Relaxed structures: AlB3N4

A uniaxial stress strained AlB3N4 along [100]. Positive strain is tensile. Indices refer to the conventional cell of the ordered crystal (Cm). The atoms and the rest of the lattice relaxed, so that the only stress is the imposed one.

AlB3N4 (Cm), relaxed in r2SCAN+rVV10 (VASP):
{"group": "Cm", "cell": {"a": 5.798, "b": 2.594, "c": 9.132, "beta": 100.14}, "sites": [["Al", "2a", 0.4167, 0.5, 0.4844], ["B", "2a", 0.0073, 0, 0.0007], ["B", "2a", 0.0488, 0.5, 0.2412], ["B", "2a", 0.4649, 0, 0.7621], ["N", "2a", 0.0368, 0, 0.1634], ["N", "2a", 0.083, 0.5, 0.4051], ["N", "2a", 0.4527, 0.5, 0.6859], ["N", "2a", 0.4952, 0, 0.9249]]}

AlB3N4 (Cm), relaxed in vdW-DF-C09 (SIESTA):
{"group": "Cm", "cell": {"a": 5.767, "b": 2.62, "c": 9.271, "beta": 102.73}, "sites": [["Al", "2a", 0.4181, 0.5, 0.4849], ["B", "2a", 0.0045, 0, 0.0004], ["B", "2a", 0.0382, 0.5, 0.2402], ["B", "2a", 0.4729, 0, 0.7627], ["N", "2a", 0.0294, 0, 0.1628], ["N", "2a", 0.0779, 0.5, 0.4045], ["N", "2a", 0.466, 0.5, 0.6869], ["N", "2a", 0.4984, 0, 0.9251]]}

AlB3N4 (Cm), -0.8% uniaxial strain along [100], relaxed in r2SCAN+rVV10 (VASP):
{"group": "Cm", "cell": {"a": 5.752, "b": 2.595, "c": 9.129, "beta": 99.86}, "sites": [["Al", "2a", 0.4165, 0.5, 0.4846], ["B", "2a", 0.0074, 0, 0.0007], ["B", "2a", 0.0492, 0.5, 0.241], ["B", "2a", 0.4646, 0, 0.7622], ["N", "2a", 0.0371, 0, 0.1633], ["N", "2a", 0.0832, 0.5, 0.4048], ["N", "2a", 0.4524, 0.5, 0.686], ["N", "2a", 0.4951, 0, 0.9249]]}

AlB3N4 (Cm), -0.8% uniaxial strain along [100], relaxed in rev-vdW-DF2 (Quantum ESPRESSO):
{"group": "Cm", "cell": {"a": 5.785, "b": 2.606, "c": 9.189, "beta": 100.23}, "sites": [["Al", "2a", 0.4166, 0.5, 0.4847], ["B", "2a", 0.0072, 0, 0.0007], ["B", "2a", 0.0481, 0.5, 0.2406], ["B", "2a", 0.4653, 0, 0.7627], ["N", "2a", 0.0364, 0, 0.163], ["N", "2a", 0.0826, 0.5, 0.404], ["N", "2a", 0.4537, 0.5, 0.6868], ["N", "2a", 0.4955, 0, 0.9251]]}

AlB3N4 (Cm), -0.8% uniaxial strain along [100], relaxed in vdW-DF-C09 (SIESTA):
{"group": "Cm", "cell": {"a": 5.722, "b": 2.621, "c": 9.274, "beta": 102.8}, "sites": [["Al", "2a", 0.4186, 0.5, 0.4852], ["B", "2a", 0.004, 0, 0.0004], ["B", "2a", 0.0374, 0.5, 0.24], ["B", "2a", 0.4733, 0, 0.7628], ["N", "2a", 0.029, 0, 0.1627], ["N", "2a", 0.0776, 0.5, 0.4042], ["N", "2a", 0.4672, 0.5, 0.6872], ["N", "2a", 0.4984, 0, 0.9252]]}

AlB3N4 (Cm), +0.8% uniaxial strain along [100], relaxed in r2SCAN+rVV10 (VASP):
{"group": "Cm", "cell": {"a": 5.845, "b": 2.593, "c": 9.135, "beta": 100.42}, "sites": [["Al", "2a", 0.417, 0.5, 0.4841], ["B", "2a", 0.0073, 0, 0.0007], ["B", "2a", 0.0483, 0.5, 0.2414], ["B", "2a", 0.4652, 0, 0.762], ["N", "2a", 0.0364, 0, 0.1635], ["N", "2a", 0.0828, 0.5, 0.4053], ["N", "2a", 0.4531, 0.5, 0.6858], ["N", "2a", 0.4953, 0, 0.9248]]}

AlB3N4 (Cm), +0.8% uniaxial strain along [100], relaxed in rev-vdW-DF2 (Quantum ESPRESSO):
{"group": "Cm", "cell": {"a": 5.878, "b": 2.605, "c": 9.194, "beta": 100.69}, "sites": [["Al", "2a", 0.4169, 0.5, 0.4842], ["B", "2a", 0.0072, 0, 0.0008], ["B", "2a", 0.0476, 0.5, 0.2409], ["B", "2a", 0.4656, 0, 0.7625], ["N", "2a", 0.0361, 0, 0.1631], ["N", "2a", 0.0824, 0.5, 0.4045], ["N", "2a", 0.454, 0.5, 0.6866], ["N", "2a", 0.4956, 0, 0.925]]}

AlB3N4 (Cm), +0.8% uniaxial strain along [100], relaxed in vdW-DF-C09 (SIESTA):
{"group": "Cm", "cell": {"a": 5.813, "b": 2.62, "c": 9.266, "beta": 102.5}, "sites": [["Al", "2a", 0.4175, 0.5, 0.4846], ["B", "2a", 0.0053, 0, 0.0005], ["B", "2a", 0.0396, 0.5, 0.2405], ["B", "2a", 0.472, 0, 0.7625], ["N", "2a", 0.0304, 0, 0.163], ["N", "2a", 0.0784, 0.5, 0.4048], ["N", "2a", 0.4641, 0.5, 0.6866], ["N", "2a", 0.4981, 0, 0.9251]]}

AlB3N4 (Cm), +1.6% uniaxial strain along [100], relaxed in r2SCAN+rVV10 (VASP):
{"group": "Cm", "cell": {"a": 5.891, "b": 2.592, "c": 9.138, "beta": 100.7}, "sites": [["Al", "2a", 0.4172, 0.5, 0.4839], ["B", "2a", 0.0072, 0, 0.0008], ["B", "2a", 0.0479, 0.5, 0.2415], ["B", "2a", 0.4655, 0, 0.7619], ["N", "2a", 0.0361, 0, 0.1635], ["N", "2a", 0.0825, 0.5, 0.4055], ["N", "2a", 0.4535, 0.5, 0.6856], ["N", "2a", 0.4954, 0, 0.9248]]}

AlB3N4 (Cm), +1.6% uniaxial strain along [100], relaxed in rev-vdW-DF2 (Quantum ESPRESSO):
{"group": "Cm", "cell": {"a": 5.925, "b": 2.604, "c": 9.196, "beta": 100.92}, "sites": [["Al", "2a", 0.4171, 0.5, 0.484], ["B", "2a", 0.0072, 0, 0.0008], ["B", "2a", 0.0474, 0.5, 0.2411], ["B", "2a", 0.4658, 0, 0.7624], ["N", "2a", 0.0359, 0, 0.1632], ["N", "2a", 0.0823, 0.5, 0.4047], ["N", "2a", 0.4542, 0.5, 0.6864], ["N", "2a", 0.4956, 0, 0.925]]}

AlB3N4 (Cm), +1.6% uniaxial strain along [100], relaxed in vdW-DF-C09 (SIESTA):
{"group": "Cm", "cell": {"a": 5.859, "b": 2.619, "c": 9.267, "beta": 102.66}, "sites": [["Al", "2a", 0.4175, 0.5, 0.4844], ["B", "2a", 0.0054, 0, 0.0005], ["B", "2a", 0.0396, 0.5, 0.2406], ["B", "2a", 0.4721, 0, 0.7624], ["N", "2a", 0.0303, 0, 0.163], ["N", "2a", 0.0784, 0.5, 0.4051], ["N", "2a", 0.4639, 0.5, 0.6865], ["N", "2a", 0.4981, 0, 0.925]]}

AlB3N4 (Cm), +1.6% uniaxial strain along [100], other dimensions held, relaxed in r2SCAN+rVV10 (VASP):
{"group": "Cm", "cell": {"a": 5.891, "b": 2.594, "c": 9.136, "beta": 100.3}, "sites": [["Al", "2a", 0.417, 0.5, 0.4839], ["B", "2a", 0.0075, 0, 0.0008], ["B", "2a", 0.0491, 0.5, 0.2415], ["B", "2a", 0.4645, 0, 0.7619], ["N", "2a", 0.0371, 0, 0.1635], ["N", "2a", 0.0831, 0.5, 0.4055], ["N", "2a", 0.452, 0.5, 0.6856], ["N", "2a", 0.495, 0, 0.9248]]}

AlB3N4 (Cm), +1.6% uniaxial strain along [100], other dimensions held, relaxed in rev-vdW-DF2 (Quantum ESPRESSO):
{"group": "Cm", "cell": {"a": 5.925, "b": 2.605, "c": 9.196, "beta": 100.62}, "sites": [["Al", "2a", 0.4169, 0.5, 0.484], ["B", "2a", 0.0074, 0, 0.0008], ["B", "2a", 0.0483, 0.5, 0.2411], ["B", "2a", 0.4651, 0, 0.7624], ["N", "2a", 0.0366, 0, 0.1632], ["N", "2a", 0.0827, 0.5, 0.4047], ["N", "2a", 0.4531, 0.5, 0.6864], ["N", "2a", 0.4954, 0, 0.925]]}

AlB3N4 (Cm), +1.6% uniaxial strain along [100], other dimensions held, relaxed in vdW-DF-C09 (SIESTA):
{"group": "Cm", "cell": {"a": 5.86, "b": 2.62, "c": 9.277, "beta": 102.87}, "sites": [["Al", "2a", 0.4179, 0.5, 0.4845], ["B", "2a", 0.0052, 0, 0.0005], ["B", "2a", 0.039, 0.5, 0.2405], ["B", "2a", 0.4725, 0, 0.7625], ["N", "2a", 0.0298, 0, 0.163], ["N", "2a", 0.0782, 0.5, 0.405], ["N", "2a", 0.4646, 0.5, 0.6866], ["N", "2a", 0.4981, 0, 0.925]]}
